Relaxed structures: GaAl5N6

In GaAl5N6, one N atom in 24 (site 5 of 6) was replaced by C, Si or Se. All runs used one cell of 48 atoms, in which the atoms and the lattice relaxed.

C substituting for N (site 5 of 6) in GaAl5N6 (P3m1), 1 in 24, relaxed in PBEsol (VASP):
{"group": "P3m1", "cell": {"a": 6.219, "c": 15.315}, "sites": [["Al", "1a", 0, 0, 0.3319], ["Al", "1a", 0, 0, 0.8402], ["Al", "1b", "1/3", "2/3", 0.1673], ["Al", "1c", "2/3", "1/3", 0.0013], ["Al", "1c", "2/3", "1/3", 0.4955], ["Al", "3d", 0.0001, 0.5, 0.3317], ["Al", "3d", 0.0004, 0.5002, 0.8365], ["Al", "3d", 0.1668, 0.3335, 0.4969], ["Al", "3d", 0.1674, 0.3347, 0.0024], ["Al", "3d", 0.3335, 0.1668, 0.1668], ["C", "1a", 0, 0, 0.7134], ["Ga", "1b", "1/3", "2/3", 0.6656], ["Ga", "3d", 0.3335, 0.1667, 0.6637], ["N", "1a", 0, 0, 0.2079], ["N", "1b", "1/3", "2/3", 0.0441], ["N", "1b", "1/3", "2/3", 0.538], ["N", "1c", "2/3", "1/3", 0.3721], ["N", "1c", "2/3", "1/3", 0.8767], ["N", "3d", 0.1668, 0.3336, 0.373], ["N", "3d", 0.1682, 0.3364, 0.8789], ["N", "3d", 0.3336, 0.1668, 0.0429], ["N", "3d", 0.3354, 0.1677, 0.5361], ["N", "3d", 0.5, 0.0001, 0.7118], ["N", "3d", 0.5, 0.0001, 0.208]]}

Si substituting for N (site 5 of 6) in GaAl5N6 (P3m1), 1 in 24, relaxed in PBEsol (VASP):
{"group": "P3m1", "cell": {"a": 6.264, "c": 15.511}, "sites": [["Al", "1a", 0, 0, 0.3311], ["Al", "1a", 0, 0, 0.8633], ["Al", "1b", "1/3", "2/3", 0.1699], ["Al", "1c", "2/3", "1/3", 0.0017], ["Al", "1c", "2/3", "1/3", 0.4875], ["Al", "3d", 0.0007, 0.5004, 0.3302], ["Al", "3d", 0.1676, 0.3352, 0.4946], ["Al", "3d", 0.1701, 0.3402, 0.007], ["Al", "3d", 0.334, 0.167, 0.1675], ["Al", "3d", 0.5002, 0.0004, 0.837], ["Ga", "1b", "1/3", "2/3", 0.6651], ["Ga", "3d", 0.3612, 0.1806, 0.6548], ["N", "1a", 0, 0, 0.208], ["N", "1b", "1/3", "2/3", 0.0494], ["N", "1b", "1/3", "2/3", 0.537], ["N", "1c", "2/3", "1/3", 0.3671], ["N", "1c", "2/3", "1/3", 0.8775], ["N", "3d", 0.0006, 0.5003, 0.7113], ["N", "3d", 0.1671, 0.3343, 0.3714], ["N", "3d", 0.1725, 0.345, 0.8854], ["N", "3d", 0.3341, 0.1671, 0.0445], ["N", "3d", 0.3408, 0.1704, 0.5292], ["N", "3d", 0.5001, 0.0002, 0.2081], ["Si", "1a", 0, 0, 0.7193]]}

Se substituting for N (site 5 of 6) in GaAl5N6 (P3m1), 1 in 24, relaxed in PBEsol (VASP):
{"group": "P3m1", "cell": {"a": 6.282, "c": 15.44}, "sites": [["Al", "1a", 0, 0, 0.3317], ["Al", "1a", 0, 0, 0.8625], ["Al", "1b", "1/3", "2/3", 0.1694], ["Al", "1c", "2/3", "1/3", 0.0023], ["Al", "1c", "2/3", "1/3", 0.4906], ["Al", "3d", 0.0007, 0.5003, 0.3303], ["Al", "3d", 0.0013, 0.5007, 0.8377], ["Al", "3d", 0.1672, 0.3345, 0.4942], ["Al", "3d", 0.1688, 0.3376, 0.0066], ["Al", "3d", 0.3339, 0.167, 0.1677], ["Ga", "1b", "1/3", "2/3", 0.6667], ["Ga", "3d", 0.3874, 0.1937, 0.6548], ["N", "1a", 0, 0, 0.2079], ["N", "1b", "1/3", "2/3", 0.0471], ["N", "1b", "1/3", "2/3", 0.5375], ["N", "1c", "2/3", "1/3", 0.3688], ["N", "1c", "2/3", "1/3", 0.8775], ["N", "3d", 0.0064, 0.5032, 0.7139], ["N", "3d", 0.1675, 0.335, 0.3711], ["N", "3d", 0.1697, 0.3394, 0.8833], ["N", "3d", 0.3342, 0.1671, 0.0441], ["N", "3d", 0.3345, 0.1673, 0.5305], ["N", "3d", 0.5001, 0.0003, 0.2076], ["Se", "1a", 0, 0, 0.7125]]}
